Relaxed structures: BeO

A uniaxial stress strained BeO along [100]. Positive strain is tensile. The atoms and the rest of the lattice relaxed, so that the only stress is the imposed one.

BeO (P42/mnm), relaxed in HSE06 (VASP):
{"group": "P4_2/mnm", "cell": {"a": 4.601, "c": 2.679}, "sites": [["Be", "4f", 0.1733, 0.1733, 0], ["O", "4g", 0.1887, 0.8113, 0]]}

BeO (P42/mnm), relaxed in r2SCAN-L (VASP):
{"group": "P4_2/mnm", "cell": {"a": 4.617, "c": 2.687}, "sites": [["Be", "4f", 0.1739, 0.1739, 0], ["O", "4g", 0.1888, 0.8112, 0]]}

BeO (P42/mnm), -1% uniaxial strain along [100], relaxed in HSE06 (VASP):
{"group": "Pnnm", "cell": {"a": 4.555, "b": 4.616, "c": 2.684}, "sites": [["Be", "4g", 0.1728, 0.174, 0], ["O", "4g", 0.1915, 0.8134, 0]]}

BeO (P42/mnm), -1% uniaxial strain along [100], relaxed in PBEsol (Quantum ESPRESSO):
{"group": "Pnnm", "cell": {"a": 4.565, "b": 4.627, "c": 2.694}, "sites": [["Be", "4g", 0.1727, 0.174, 0], ["O", "4g", 0.1918, 0.8135, 0]]}

BeO (P42/mnm), -1% uniaxial strain along [100], relaxed in r2SCAN (VASP):
{"group": "Pnnm", "cell": {"a": 4.566, "b": 4.628, "c": 2.69}, "sites": [["Be", "4g", 0.1731, 0.1745, 0], ["O", "4g", 0.1918, 0.8133, 0]]}

BeO (P42/mnm), -1% uniaxial strain along [100], relaxed in r2SCAN-L (VASP):
{"group": "Pnnm", "cell": {"a": 4.571, "b": 4.633, "c": 2.691}, "sites": [["Be", "4g", 0.1733, 0.1746, 0], ["O", "4g", 0.1915, 0.8133, 0]]}

BeO (P42/mnm), -2% uniaxial strain along [100], relaxed in HSE06 (VASP):
{"group": "Pnnm", "cell": {"a": 4.509, "b": 4.632, "c": 2.688}, "sites": [["Be", "4g", 0.1722, 0.1747, 0], ["O", "4g", 0.1944, 0.8155, 0]]}

BeO (P42/mnm), -2% uniaxial strain along [100], relaxed in PBEsol (Quantum ESPRESSO):
{"group": "Pnnm", "cell": {"a": 4.519, "b": 4.644, "c": 2.699}, "sites": [["Be", "4g", 0.1722, 0.1747, 0], ["O", "4g", 0.1949, 0.8159, 0]]}

BeO (P42/mnm), -2% uniaxial strain along [100], relaxed in r2SCAN (VASP):
{"group": "Pnnm", "cell": {"a": 4.52, "b": 4.644, "c": 2.694}, "sites": [["Be", "4g", 0.1724, 0.1753, 0], ["O", "4g", 0.1948, 0.8155, 0]]}

BeO (P42/mnm), -2% uniaxial strain along [100], relaxed in r2SCAN-L (VASP):
{"group": "Pnnm", "cell": {"a": 4.525, "b": 4.648, "c": 2.696}, "sites": [["Be", "4g", 0.1726, 0.1754, 0], ["O", "4g", 0.1946, 0.8155, 0]]}

BeO (P42/mnm), -3% uniaxial strain along [100], relaxed in HSE06 (VASP):
{"group": "Pnnm", "cell": {"a": 4.463, "b": 4.647, "c": 2.692}, "sites": [["Be", "4g", 0.1717, 0.1754, 0], ["O", "4g", 0.1976, 0.8178, 0]]}

BeO (P42/mnm), -3% uniaxial strain along [100], relaxed in PBEsol (Quantum ESPRESSO):
{"group": "Pnnm", "cell": {"a": 4.473, "b": 4.661, "c": 2.703}, "sites": [["Be", "4g", 0.1708, 0.1765, 0], ["O", "4g", 0.1997, 0.8197, 0]]}

BeO (P42/mnm), -3% uniaxial strain along [100], relaxed in r2SCAN (VASP):
{"group": "Pnnm", "cell": {"a": 4.474, "b": 4.659, "c": 2.698}, "sites": [["Be", "4g", 0.1718, 0.1762, 0], ["O", "4g", 0.1981, 0.818, 0]]}

BeO (P42/mnm), -3% uniaxial strain along [100], relaxed in r2SCAN-L (VASP):
{"group": "Pnnm", "cell": {"a": 4.479, "b": 4.663, "c": 2.7}, "sites": [["Be", "4g", 0.172, 0.1762, 0], ["O", "4g", 0.1977, 0.8178, 0]]}

BeO (P42/mnm), -3% uniaxial strain along [100], other dimensions held, relaxed in HSE06 (VASP):
{"group": "Pnnm", "cell": {"a": 4.463, "b": 4.601, "c": 2.679}, "sites": [["Be", "4g", 0.1719, 0.1751, 0], ["O", "4g", 0.1963, 0.8163, 0]]}

BeO (P42/mnm), -3% uniaxial strain along [100], other dimensions held, relaxed in PBEsol (Quantum ESPRESSO):
{"group": "Pnnm", "cell": {"a": 4.473, "b": 4.611, "c": 2.69}, "sites": [["Be", "4g", 0.1718, 0.1751, 0], ["O", "4g", 0.1969, 0.8166, 0]]}

BeO (P42/mnm), -3% uniaxial strain along [100], other dimensions held, relaxed in r2SCAN (VASP):
{"group": "Pnnm", "cell": {"a": 4.474, "b": 4.612, "c": 2.686}, "sites": [["Be", "4g", 0.1721, 0.1756, 0], ["O", "4g", 0.1967, 0.8162, 0]]}

BeO (P42/mnm), -3% uniaxial strain along [100], other dimensions held, relaxed in r2SCAN-L (VASP):
{"group": "Pnnm", "cell": {"a": 4.479, "b": 4.617, "c": 2.687}, "sites": [["Be", "4g", 0.1722, 0.1759, 0], ["O", "4g", 0.1965, 0.8163, 0]]}
